VCr2GaO6 (R3)

The starting structure is a calculated one from the Alexandria database (agm004950507).

How was it computed?
The geometry is from r2SCAN (VASP, 520 eV cutoff) under symmetry constraints. Single-point runs followed with the hybrid HSE06 (VASP). Values from PBEsol (VASP) follow a separate relaxation.

Computing times, on virtual CPUs of a shared Intel Xeon server
Method | k-points | One run
r2SCAN (VASP) | 8×8×8 | not given
PBEsol (VASP) | 8×8×8 | not given
MVS (VASP) | 8×8×8 | not given
HSE06 (VASP) | 4×4×4 | not given
PBEsol+DMFT (w2dynamics) | 8×8×8 | 39 min on 8 CPUs
One run is the wall time to compute the 10-atom cell from scratch, at fixed geometry with those k-points, plus any analysis of its bands, orbitals and charges, which differs between methods. DMFT's k-points and times are for primitive cells, which can have fewer atoms, and one run covers its bands and all the iterations of its loop.

The density of states is a broadened average over interpolated bands, and can be 20% or more from the value at the Fermi level itself. Bulk VCr2GaO6 was computed with parallel spins. At its relaxed geometry under PBEsol, the lower of two antiparallel starts ends about 60 meV per magnetic atom lower, so the moment, gap and stability given are not the ground state's.

Where are the atoms?
data_VCr2GaO6
_symmetry_space_group_name_H-M 'R3'
_symmetry_Int_Tables_number 146
_cell_length_a 5.021
_cell_length_b 5.021
_cell_length_c 13.569
_cell_angle_alpha 90
_cell_angle_beta 90
_cell_angle_gamma 120
loop_
_atom_site_label
_atom_site_fract_x
_atom_site_fract_y
_atom_site_fract_z
O1 0.0286 0.3615 0.2737
O2 0.3036 0.3013 0.1062
V1 0 0 0.5043
Cr1 0 0 0.204
Cr2 0 0 0.7064
Ga1 0 0 0.0004

What is known of its stability?
At 0 K, the machine-learned potential CHGNet 0.3.0 finds no imaginary vibration in a supercell of 80 atoms.

What does the calculation predict?
Property | r2SCAN | HSE06 | PBEsol
Band gap (eV) | 0.81 | 3.16 | 0.00
Formation energy (eV/atom) | −2.384 | n/a | −2.036
Spin moment per atom (μB) | 0.80 | 0.80 | 0.80
Volume per atom (Å³) | 9.87 | n/a | 9.72
Density of states at E_F (states/eV per atom) | n/a | n/a | 0.42

In r2SCAN the valence edge is mainly V d; the conduction edge is mainly V d. Dynamical mean-field theory (PBEsol+DMFT in w2dynamics; U = 5.7 eV and J = 0.7 eV on Cr d; U = 5.8 eV and J = 0.64 eV on V d; a static U of 8 eV on O p) describes the paramagnet at 600 K. Such results depend on U and J, and a gap is typically 0.6 eV off. The paramagnet is an insulator, whose states are 86% V and Cr d just below the gap and 90% just above. It has a gap of about 1.3 eV and unscreened d moments of up to 2.9 μB.